RbKCa2F6 (Fm-3m)

RbKCa2F6 was built from KZnF3 (Pm-3m) by replacing 50% of the K by Rb in an ordered pattern, then replacing Zn by Ca.

How was it computed?
We optimised the atoms and lattice with plane-wave PBE in Quantum ESPRESSO, keeping the symmetry. We then ran the hybrid HSE06@PBE (GPAW) on the result. For comparison we relaxed it with the machine-learned potential SevenNet-l3i5 and PBEsol (GPAW).

Computing times, on virtual CPUs of a shared server
Method | k-points | One run
PBE (Quantum ESPRESSO) | 6×6×6 | not given
PBEsol (GPAW) | 6×6×6 | 2.7 min on 2 CPUs
MS2 (GPAW) | 6×6×6 | 8.5 min on 2 CPUs
HSE06@PBE (GPAW) | 3×3×3 | 78 s on 2 CPUs
SevenNet-l3i5 | n/a | 1.5 s on 1 CPU
One run is the wall time to compute the 10-atom cell from scratch, at fixed geometry with those k-points, plus any analysis of its bands, orbitals and charges, which differs between methods.

A machine-learned potential finds that this structure, once disturbed, distorts and gains at least 10 meV per atom.

Where are the atoms?
The crystal is cubic (Fm-3m). Its primitive cell in POSCAR format:
RbKCa2F6
1.0
4.4924 0 4.4924
0 4.4924 4.4924
0 -4.4924 4.4924
F Rb K Ca
6 1 1 2
Direct
0 0.5 0
0 0 0.5
0.5 0 0
0.5 0.5 0.5
0.5 0 0.5
0.5 0.5 0
0 0 0
0 0.5 0.5
0.5 0.25 0.75
0.5 0.75 0.25

Ca has 6 F at 2.25 Å.

What does the calculation predict?
Band gap (eV): PBE gives 6.28, HSE06@PBE gives 8.39, PBEsol gives 6.36
Formation energy (eV/atom): PBE gives −3.449, SevenNet-l3i5 gives −3.496, PBEsol gives −3.433
Volume per atom (Å³): PBE gives 18.13, SevenNet-l3i5 gives 18.23, PBEsol gives 17.32
Bulk modulus (GPa): PBE gives 48, SevenNet-l3i5 gives 46
Harmonic-mean electron mass (m_e): PBE gives 0.542, PBEsol gives 0.530
Mean electronic permittivity: PBE gives 2.07
Shear modulus (GPa): PBE gives 26, SevenNet-l3i5 gives 26

In PBE the gap is direct; the valence edge is mainly F p.

What is known of its stability?
At 0 K, PBE finds it unstable, with imaginary vibration at the zone centre (down to 77i cm⁻¹).